Crystal record: CaEu2Zn8 (Immm)

The starting structure is that of Ca3Ga8 (Immm), with the Ca on one of its sites replaced by Eu, and Ga replaced by Zn.

VASP relaxed the atoms and the lattice in PBE+U, with PBE PAW potentials (Ca_pv, Zn, Eu), a 520 eV cutoff, Gaussian smearing of 0.1 eV, U = 6 eV on Eu f and 7×7×7 k-points along the computed cell's own vectors. The spins are collinear and spin–orbit coupling is left out, so no moment has an orbital part. An atom's moment is the part within a sphere round it, so the atoms' moments needn't add up to the cell's. In a test, a search of spin orders like the one below ended with antiparallel spins for three in four known antiferromagnets, and with parallel ones for seven in eight ferromagnets.

Computing times, on virtual CPUs of a shared server
Method | k-points | Work | Runs | Total CPU time
PBE+U (VASP) | 7×7×7 | 1 cell of 11 atoms, relaxed | 8 | 66 h
A total includes any relaxation, mostly from another method's geometry, and further runs for band edges, spin states, other properties or references, whose cells and meshes can differ.

The PBE+U formation energy is against the pure elements, each relaxed by the same method, and has no fitted corrections. In a test on known compounds, such values lay typically 0.05 eV per atom from measured enthalpies, and over 0.18 in one case of ten. It doesn't show whether the crystal is stable against other compounds.

The crystal is orthorhombic (Immm). Its 11-atom cell in POSCAR format:
CaEu2Zn8
1.0
-4.4385 0 0
0 4.111 0
2.2193 -2.0555 -13.3605
Ca Zn Eu
1 8 2
Direct
0 0 0
0.7479 0.7479 0.4958
0.2521 0.2521 0.5042
0.5478 0.5478 0.0956
0.4522 0.4522 0.9044
0.904 0.404 0.8081
0.096 0.596 0.1919
0.8063 0.3063 0.6125
0.1937 0.6937 0.3875
0.6478 0.1478 0.2955
0.3522 0.8522 0.7045

Spin moments in μB, in the same order of atoms:
PBE+U: 0.02 0.01 0.01 0.01 0.01 0.02 0.02 0.01 0.01 6.75 6.75

Net spin moment of the 11-atom cell: PBE+U gives 14.76 μB
Formation energy: PBE+U gives −0.250 eV/atom
Volume: PBE+U gives 22.16 Å³ per atom

In PBE+U the state given has parallel spins, and no gap or one of under 0.1 eV. Its spins started with sizes of 7 μB on Eu. The crystal was first relaxed from a start with parallel spins, and two other patterns of signs were then tried at that geometry. The first state is the one given. The nearest other had antiparallel spins that cancel, and lay 2 meV per atom of Eu above it. So small a difference leaves the true order open. The relaxation kept the symmetry of the atoms and their starting spins. Any distortions of under 0.02 Å were then averaged out.